Crystal record: V3Mn2Al (P4/mmm)

This crystal was derived from V3W2Al (P4/mmm) by replacing W by Ta, then replacing Ta by Mn.

How was it computed?
r2SCAN: meta-GGA DFT (our DFT code), gave the structure
HSE06: hybrid DFT (our DFT code), relaxed for itself
PBEsol: plane-wave DFT (our DFT code), relaxed for itself
PET-OMat-S: machine-learned potential, relaxed for itself

Computing times, on virtual CPUs of a shared AMD EPYC server
Method | k-points | One run
r2SCAN (our DFT code) | 11×11×4 | 29 s on 1 CPU
r2SCAN (VASP) | 11×11×4 | not given
PBEsol (our DFT code) | 11×11×4 | 22 s on 1 CPU
r2SCAN+rVV10 (our DFT code) | 11×11×4 | 20 s on 1 CPU
HSE06 (our DFT code) | 9×9×3 | 47 s on 2 CPUs
PET-OMat-S | n/a | under 1 s on 1 CPU
One run is the wall time to compute the 6-atom cell from scratch, at fixed geometry with those k-points, plus any analysis of its bands, orbitals and charges, which differs between methods.

The properties listed below are for a state with no moment on Mn. The formation energy's elemental references include antiferromagnetic fcc Mn. HSE06 tends to make a metal's bands too wide and its moments too large, so a GGA is often nearer to measurement. The density of states is a broadened average over interpolated bands, and can be 20% or more from the value at the Fermi level itself.

Where are the atoms?
The crystal is tetragonal, P4/mmm (No. 123), with a = 2.866 Å, c = 9.081 Å. Its sites are Al 1d (1/2, 1/2, 1/2); V 1a (0, 0, 0), 2g (0, 0, 0.308); Mn 2h (1/2, 1/2, 0.158).

What is known of its stability?
At 0 K, PBEsol finds no imaginary vibration at the zone centre.

What does the calculation predict?
Property | r2SCAN | HSE06 | PBEsol | PET-OMat-S
Formation energy (eV/atom) | −0.127 | 0.274 | −0.233 | −0.224
Volume per atom (Å³) | 12.43 | 12.26 | 12.26 | 12.68
Bulk modulus (GPa) | n/a | n/a | 206 | 177
Density of states at E_F (states/eV per atom) | 0.81 | 0.51 | 0.81 | n/a
Shear modulus (GPa) | n/a | n/a | 100 | 78
Debye temperature from elasticity (K) | n/a | n/a | 564 | 500
Highest phonon at Γ (cm⁻¹) | n/a | 369 | 360 | 342

It has no band gap in r2SCAN, and the states at the Fermi level are mainly V d. It has none in HSE06 either.